Relaxed structures: Cd2Hg3Te5

In Cd2Hg3Te5, every Te atom was replaced by S or Se. Each began in the structure of Cd2Hg3Te5, and the atoms and the lattice relaxed within its symmetry.

Cd2Hg3Te5 (R3m), relaxed in SG4 (VASP):
{"group": "R3m", "cell": {"a": 4.605, "c": 56.252}, "sites": [["Cd", "3a", 0, 0, 0], ["Cd", "3a", 0, 0, 0.2001], ["Hg", "3a", 0, 0, 0.4], ["Hg", "3a", 0, 0, 0.6], ["Hg", "3a", 0, 0, 0.8001], ["Te", "3a", 0, 0, 0.1501], ["Te", "3a", 0, 0, 0.3498], ["Te", "3a", 0, 0, 0.5499], ["Te", "3a", 0, 0, 0.75], ["Te", "3a", 0, 0, 0.95]]}

Cd2Hg3Te5 (R3m), relaxed in r2SCAN+SOC (our DFT code):
{"group": "R3m", "cell": {"a": 4.638, "c": 56.672}, "sites": [["Cd", "3a", 0, 0, 0.7999], ["Cd", "3a", 0, 0, 0.9999], ["Hg", "3a", 0, 0, 0.2], ["Hg", "3a", 0, 0, 0.4], ["Hg", "3a", 0, 0, 0.5999], ["Te", "3a", 0, 0, 0.0501], ["Te", "3a", 0, 0, 0.25], ["Te", "3a", 0, 0, 0.4501], ["Te", "3a", 0, 0, 0.6501], ["Te", "3a", 0, 0, 0.8501]]}

Cd2Hg3Te5 (R3m), relaxed in HSE06 (our DFT code):
{"group": "R3m", "cell": {"a": 4.642, "c": 56.779}, "sites": [["Cd", "3a", 0, 0, 0.7999], ["Cd", "3a", 0, 0, 0.9999], ["Hg", "3a", 0, 0, 0.2], ["Hg", "3a", 0, 0, 0.4], ["Hg", "3a", 0, 0, 0.5999], ["Te", "3a", 0, 0, 0.05], ["Te", "3a", 0, 0, 0.25], ["Te", "3a", 0, 0, 0.4501], ["Te", "3a", 0, 0, 0.6501], ["Te", "3a", 0, 0, 0.85]]}

Cd2Hg3Te5 (R3m), relaxed in PBE0+SOC (our DFT code):
{"group": "R3m", "cell": {"a": 4.628, "c": 56.647}, "sites": [["Cd", "3a", 0, 0, 0.0001], ["Cd", "3a", 0, 0, 0.2], ["Hg", "3a", 0, 0, 0.4002], ["Hg", "3a", 0, 0, 0.6], ["Hg", "3a", 0, 0, 0.7999], ["Te", "3a", 0, 0, 0.1498], ["Te", "3a", 0, 0, 0.3501], ["Te", "3a", 0, 0, 0.55], ["Te", "3a", 0, 0, 0.75], ["Te", "3a", 0, 0, 0.9499]]}

Cd2Hg3Te5 (R3m), relaxed in PBEsol+D3(BJ) (SIESTA):
{"group": "R3m", "cell": {"a": 4.558, "c": 55.722}, "sites": [["Cd", "3a", 0, 0, 0.2001], ["Cd", "3a", 0, 0, 0], ["Hg", "3a", 0, 0, 0.3999], ["Hg", "3a", 0, 0, 0.6], ["Hg", "3a", 0, 0, 0.8002], ["Te", "3a", 0, 0, 0.1501], ["Te", "3a", 0, 0, 0.3497], ["Te", "3a", 0, 0, 0.5498], ["Te", "3a", 0, 0, 0.7501], ["Te", "3a", 0, 0, 0.95]]}

Cd2Hg3S5 (R3m), relaxed in SG4 (VASP):
{"group": "R3m", "cell": {"a": 4.151, "c": 50.695}, "sites": [["Cd", "3a", 0, 0, 0.7997], ["Cd", "3a", 0, 0, 0.9999], ["Hg", "3a", 0, 0, 0.1998], ["Hg", "3a", 0, 0, 0.4001], ["Hg", "3a", 0, 0, 0.6002], ["S", "3a", 0, 0, 0.0499], ["S", "3a", 0, 0, 0.25], ["S", "3a", 0, 0, 0.4503], ["S", "3a", 0, 0, 0.6505], ["S", "3a", 0, 0, 0.8496]]}

Cd2Hg3S5 (R3m), relaxed in PBE0+SOC (our DFT code):
{"group": "R3m", "cell": {"a": 4.168, "c": 50.934}, "sites": [["Cd", "3a", 0, 0, 0.7997], ["Cd", "3a", 0, 0, 0.9998], ["Hg", "3a", 0, 0, 0.1999], ["Hg", "3a", 0, 0, 0.4001], ["Hg", "3a", 0, 0, 0.6001], ["S", "3a", 0, 0, 0.05], ["S", "3a", 0, 0, 0.25], ["S", "3a", 0, 0, 0.4502], ["S", "3a", 0, 0, 0.6503], ["S", "3a", 0, 0, 0.8499]]}

Cd2Hg3S5 (R3m), relaxed in PBEsol+D3(BJ) (SIESTA):
{"group": "R3m", "cell": {"a": 4.119, "c": 50.182}, "sites": [["Cd", "3a", 0, 0, 0.7996], ["Cd", "3a", 0, 0, 0.9999], ["Hg", "3a", 0, 0, 0.1996], ["Hg", "3a", 0, 0, 0.4], ["Hg", "3a", 0, 0, 0.6004], ["S", "3a", 0, 0, 0.0499], ["S", "3a", 0, 0, 0.25], ["S", "3a", 0, 0, 0.4504], ["S", "3a", 0, 0, 0.6507], ["S", "3a", 0, 0, 0.8496]]}

Cd2Hg3Se5 (R3m), relaxed in SG4 (VASP):
{"group": "R3m", "cell": {"a": 4.335, "c": 52.93}, "sites": [["Cd", "3a", 0, 0, 0.7997], ["Cd", "3a", 0, 0, 0.9999], ["Hg", "3a", 0, 0, 0.1998], ["Hg", "3a", 0, 0, 0.4], ["Hg", "3a", 0, 0, 0.6002], ["Se", "3a", 0, 0, 0.0499], ["Se", "3a", 0, 0, 0.25], ["Se", "3a", 0, 0, 0.4503], ["Se", "3a", 0, 0, 0.6505], ["Se", "3a", 0, 0, 0.8497]]}

Cd2Hg3Se5 (R3m), relaxed in r2SCAN+SOC (our DFT code):
{"group": "R3m", "cell": {"a": 4.353, "c": 53.149}, "sites": [["Cd", "3a", 0, 0, 0.7997], ["Cd", "3a", 0, 0, 0.9999], ["Hg", "3a", 0, 0, 0.1999], ["Hg", "3a", 0, 0, 0.4001], ["Hg", "3a", 0, 0, 0.6001], ["Se", "3a", 0, 0, 0.0499], ["Se", "3a", 0, 0, 0.25], ["Se", "3a", 0, 0, 0.4503], ["Se", "3a", 0, 0, 0.6504], ["Se", "3a", 0, 0, 0.8498]]}

Cd2Hg3Se5 (R3m), relaxed in HSE06 (our DFT code):
{"group": "R3m", "cell": {"a": 4.361, "c": 53.313}, "sites": [["Cd", "3a", 0, 0, 0.7998], ["Cd", "3a", 0, 0, 0.9999], ["Hg", "3a", 0, 0, 0.1999], ["Hg", "3a", 0, 0, 0.4001], ["Hg", "3a", 0, 0, 0.6001], ["Se", "3a", 0, 0, 0.0499], ["Se", "3a", 0, 0, 0.25], ["Se", "3a", 0, 0, 0.4502], ["Se", "3a", 0, 0, 0.6504], ["Se", "3a", 0, 0, 0.8498]]}

Cd2Hg3Se5 (R3m), relaxed in PBE0+SOC (our DFT code):
{"group": "R3m", "cell": {"a": 4.347, "c": 53.158}, "sites": [["Cd", "3a", 0, 0, 0.0002], ["Cd", "3a", 0, 0, 0.2002], ["Hg", "3a", 0, 0, 0.4], ["Hg", "3a", 0, 0, 0.5999], ["Hg", "3a", 0, 0, 0.8001], ["Se", "3a", 0, 0, 0.1501], ["Se", "3a", 0, 0, 0.3498], ["Se", "3a", 0, 0, 0.5498], ["Se", "3a", 0, 0, 0.75], ["Se", "3a", 0, 0, 0.95]]}

Cd2Hg3Se5 (R3m), relaxed in PBEsol+D3(BJ) (SIESTA):
{"group": "R3m", "cell": {"a": 4.303, "c": 52.378}, "sites": [["Cd", "3a", 0, 0, 0.7997], ["Cd", "3a", 0, 0, 0.9999], ["Hg", "3a", 0, 0, 0.1996], ["Hg", "3a", 0, 0, 0.3999], ["Hg", "3a", 0, 0, 0.6003], ["Se", "3a", 0, 0, 0.0499], ["Se", "3a", 0, 0, 0.25], ["Se", "3a", 0, 0, 0.4504], ["Se", "3a", 0, 0, 0.6507], ["Se", "3a", 0, 0, 0.8497]]}
